Relaxed structures: CuInSe2

A uniaxial stress strained CuInSe2 along [11-20]. Positive strain is tensile. Indices refer to the conventional cell of the ordered crystal (R3m). The atoms and the rest of the lattice relaxed, so that the only stress is the imposed one.

CuInSe2 (R3m), -2% uniaxial strain along [11-20], relaxed in PBEsol:
{"group": "Cm", "cell": {"a": 7.133, "b": 3.994, "c": 7.125, "beta": 110.18}, "sites": [["Cu", "2a", 0.0125, 0.5, 0.53], ["In", "2a", 0.4909, 0.5, 0.9704], ["Se", "2a", 0.3615, 0.5, 0.5909], ["Se", "2a", 0.3851, 0, 0.1587]]}

CuInSe2 (R3m), -1% uniaxial strain along [11-20], relaxed in PBEsol:
{"group": "Cm", "cell": {"a": 7.096, "b": 4.034, "c": 7.097, "beta": 109.82}, "sites": [["Cu", "2a", 0.0114, 0.5, 0.5304], ["In", "2a", 0.4906, 0.5, 0.9706], ["Se", "2a", 0.3624, 0.5, 0.5906], ["Se", "2a", 0.3856, 0, 0.1584]]}

CuInSe2 (R3m), +1% uniaxial strain along [11-20], relaxed in PBEsol:
{"group": "Cm", "cell": {"a": 7.021, "b": 4.116, "c": 7.041, "beta": 109.05}, "sites": [["Cu", "2a", 0.0092, 0.5, 0.531], ["In", "2a", 0.4899, 0.5, 0.9712], ["Se", "2a", 0.3645, 0.5, 0.5899], ["Se", "2a", 0.3864, 0, 0.1578]]}

CuInSe2 (R3m), +2% uniaxial strain along [11-20], relaxed in PBEsol:
{"group": "Cm", "cell": {"a": 6.984, "b": 4.157, "c": 7.012, "beta": 108.66}, "sites": [["Cu", "2a", 0.0083, 0.5, 0.5313], ["In", "2a", 0.4895, 0.5, 0.9716], ["Se", "2a", 0.3656, 0.5, 0.5896], ["Se", "2a", 0.3867, 0, 0.1575]]}

CuInSe2 (R3m), +2% uniaxial strain along [11-20], other dimensions held, relaxed in PBEsol:
{"group": "Cm", "cell": {"a": 7.058, "b": 4.157, "c": 7.069, "beta": 109.44}, "sites": [["Cu", "2a", 0.491, 0, 0.4691], ["In", "2a", 0.011, 0, 0.0281], ["Se", "2a", 0.1135, 0.5, 0.8431], ["Se", "2a", 0.1346, 0, 0.4098]]}
